Relaxed structures: CsYbCoS3

One point defect at a time was put into CsYbCoS3: S vacancy (next to 2 Co); Co-on-Yb antisite; Yb interstitial. The perfect cell has 36 atoms. Its lattice was held, and the atoms relaxed.

CsYbCoS3 (Cmcm), spin-polarized, relaxed in PBEsol (VASP) (doubtful):
{"group": "Cmcm", "cell": {"a": 3.875, "b": 14.45, "c": 10.706}, "sites": [["Co", "4c", 0, 0.4499, 0.25], ["Cs", "4c", 0, 0.2731, 0.75], ["S", "4c", 0, 0.0169, 0.25], ["S", "8f", 0, 0.3792, 0.0737], ["Yb", "4a", 0, 0, 0]]}

CsYbCoS3 (Cmcm), spin-polarized, relaxed in r2SCAN (our DFT code) (doubtful):
{"group": "Cmcm", "cell": {"a": 3.946, "b": 15.476, "c": 10.483}, "sites": [["Co", "4c", 0, 0.4604, 0.25], ["Cs", "4c", 0, 0.2644, 0.75], ["S", "4c", 0, 0.0456, 0.25], ["S", "8f", 0, 0.387, 0.0654], ["Yb", "4a", 0, 0, 0]]}

A neutral S vacancy (next to 2 Co) in CsYbCoS3 (Cmcm), 36-atom cell, spin-polarized, relaxed in PBEsol (VASP):
{"group": "Amm2", "cell": {"a": 10.706, "b": 11.626, "c": 14.45}, "sites": [["Co", "2a", 0, 0, 0.7836], ["Co", "2b", 0.5, 0, 0.8861], ["Co", "4d", 0, 0.1684, 0.282], ["Co", "4e", 0.5, 0.2012, 0.3974], ["Cs", "2a", 0, 0, 0.0605], ["Cs", "2b", 0.5, 0, 0.603], ["Cs", "4d", 0, 0.1667, 0.5604], ["Cs", "4e", 0.5, 0.1665, 0.1109], ["S", "2a", 0, 0, 0.3491], ["S", "4c", 0.1759, 0, 0.7125], ["S", "4c", 0.3224, 0, 0.957], ["S", "4d", 0, 0.1662, 0.8501], ["S", "4e", 0.5, 0.1548, 0.8068], ["S", "8f", 0.1789, 0.1679, 0.2125], ["S", "8f", 0.3229, 0.1631, 0.4535], ["Yb", "4c", 0.2476, 0, 0.3301], ["Yb", "8f", 0.2501, 0.1654, 0.8339]]}

A neutral Yb interstitial in CsYbCoS3 (Cmcm), 36-atom cell, spin-polarized, relaxed in PBEsol (VASP) (doubtful):
37
Lattice="-5.8131 7.2251 0 5.8131 7.2251 0 0 0 -10.7059" pbc="T T T"
S -3.875 8.974 -9.86
S -0.041 9.002 -9.914
S 3.916 9.002 -9.914
Cs 1.938 11.216 -8.326
S 1.938 6.934 -8.16
S -1.939 6.942 -8.054
Co 0.004 7.881 -8.086
Co 3.872 7.881 -8.086
S 0.001 14.168 -8.054
Cs -0.008 3.893 -7.971
Co -3.875 7.878 -8.031
Cs -1.929 11.118 -7.971
S 0.059 8.82 -6.13
S 3.816 8.82 -6.13
S -3.875 8.882 -6.15
Yb 1.938 6.812 -5.415
Yb -1.946 7.142 -5.316
Yb 0.008 14.367 -5.316
Yb 1.938 9.945 -4.738
S -3.875 5.339 -4.526
S -0.09 5.311 -4.522
S 3.965 5.311 -4.522
S 1.938 7.902 -2.88
S 0.01 0.576 -2.709
Cs 1.938 3.323 -2.656
Co -0.012 6.587 -2.736
Co 3.887 6.587 -2.736
S -1.948 7.801 -2.709
Co -3.875 6.56 -2.639
Cs -1.782 3.365 -2.191
Cs -0.155 10.59 -2.191
S 0.074 5.573 -0.799
S 3.801 5.573 -0.799
S -3.875 5.477 -0.725
Yb 0 0.03 -0.063
Yb -1.937 7.255 -0.063
Yb 1.938 7.384 -0.14
